Relaxed structures: ScGe2SbTe5

In ScGe2SbTe5, one Te atom in 20 (next to 3 Sb) was replaced by S, As or Se. All runs used one cell of 36 atoms, in which the atoms and the lattice relaxed.

S substituting for Te (next to 3 Sb) in ScGe2SbTe5 (P3m1), 1 in 20, relaxed in rVV10:
{"group": "P3m1", "cell": {"a": 8.527, "c": 17.25}, "sites": [["Ge", "1a", 0, 0, 0.1052], ["Ge", "1c", "2/3", "1/3", 0.8973], ["Ge", "3d", 0.1665, 0.3331, 0.8986], ["Ge", "3d", 0.5001, 0.0003, 0.1065], ["S", "1a", 0, 0, 0.4019], ["Sb", "1b", "1/3", "2/3", 0.3304], ["Sb", "3d", 0.3246, 0.1623, 0.3289], ["Sc", "1b", "1/3", "2/3", 0.6789], ["Sc", "3d", 0.3319, 0.166, 0.68], ["Te", "1a", 0, 0, 0.7838], ["Te", "1b", "1/3", "2/3", 0.9932], ["Te", "1c", "2/3", "1/3", 0.2038], ["Te", "1c", "2/3", "1/3", 0.5904], ["Te", "3d", 0.0002, 0.5001, 0.7835], ["Te", "3d", 0.1659, 0.3319, 0.5892], ["Te", "3d", 0.1668, 0.3335, 0.198], ["Te", "3d", 0.334, 0.167, 0.9922], ["Te", "3d", 0.5001, 0.0001, 0.4279]]}

As substituting for Te (next to 3 Sb) in ScGe2SbTe5 (P3m1), 1 in 20, relaxed in rVV10:
{"group": "P3m1", "cell": {"a": 8.481, "c": 17.543}, "sites": [["As", "1a", 0, 0, 0.4241], ["Ge", "1a", 0, 0, 0.1091], ["Ge", "1c", "2/3", "1/3", 0.8996], ["Ge", "3d", 0.1679, 0.3358, 0.8996], ["Ge", "3d", 0.503, 0.0061, 0.1099], ["Sb", "1b", "1/3", "2/3", 0.3324], ["Sb", "3d", 0.315, 0.1575, 0.3362], ["Sc", "1b", "1/3", "2/3", 0.6775], ["Sc", "3d", 0.3324, 0.1662, 0.6787], ["Te", "1a", 0, 0, 0.777], ["Te", "1b", "1/3", "2/3", 0.9883], ["Te", "1c", "2/3", "1/3", 0.1969], ["Te", "1c", "2/3", "1/3", 0.5871], ["Te", "3d", 0.0006, 0.5003, 0.7769], ["Te", "3d", 0.0009, 0.5004, 0.429], ["Te", "3d", 0.1657, 0.3315, 0.5862], ["Te", "3d", 0.1667, 0.3333, 0.1973], ["Te", "3d", 0.3333, 0.1666, 0.9888]]}

Se substituting for Te (next to 3 Sb) in ScGe2SbTe5 (P3m1), 1 in 20, relaxed in rVV10:
{"group": "P3m1", "cell": {"a": 8.542, "c": 17.249}, "sites": [["Ge", "1a", 0, 0, 0.1051], ["Ge", "1c", "2/3", "1/3", 0.8975], ["Ge", "3d", 0.0002, 0.5001, 0.1061], ["Ge", "3d", 0.1665, 0.3331, 0.8985], ["Sb", "1b", "1/3", "2/3", 0.3292], ["Sb", "3d", 0.3287, 0.1644, 0.3286], ["Sc", "1b", "1/3", "2/3", 0.6791], ["Sc", "3d", 0.3324, 0.1662, 0.6801], ["Se", "1a", 0, 0, 0.4129], ["Te", "1a", 0, 0, 0.7834], ["Te", "1b", "1/3", "2/3", 0.9925], ["Te", "1c", "2/3", "1/3", 0.2015], ["Te", "1c", "2/3", "1/3", 0.5903], ["Te", "3d", 0.0003, 0.5001, 0.7832], ["Te", "3d", 0.166, 0.3321, 0.5893], ["Te", "3d", 0.1667, 0.3333, 0.1978], ["Te", "3d", 0.3338, 0.1669, 0.9919], ["Te", "3d", 0.5, 0, 0.4273]]}
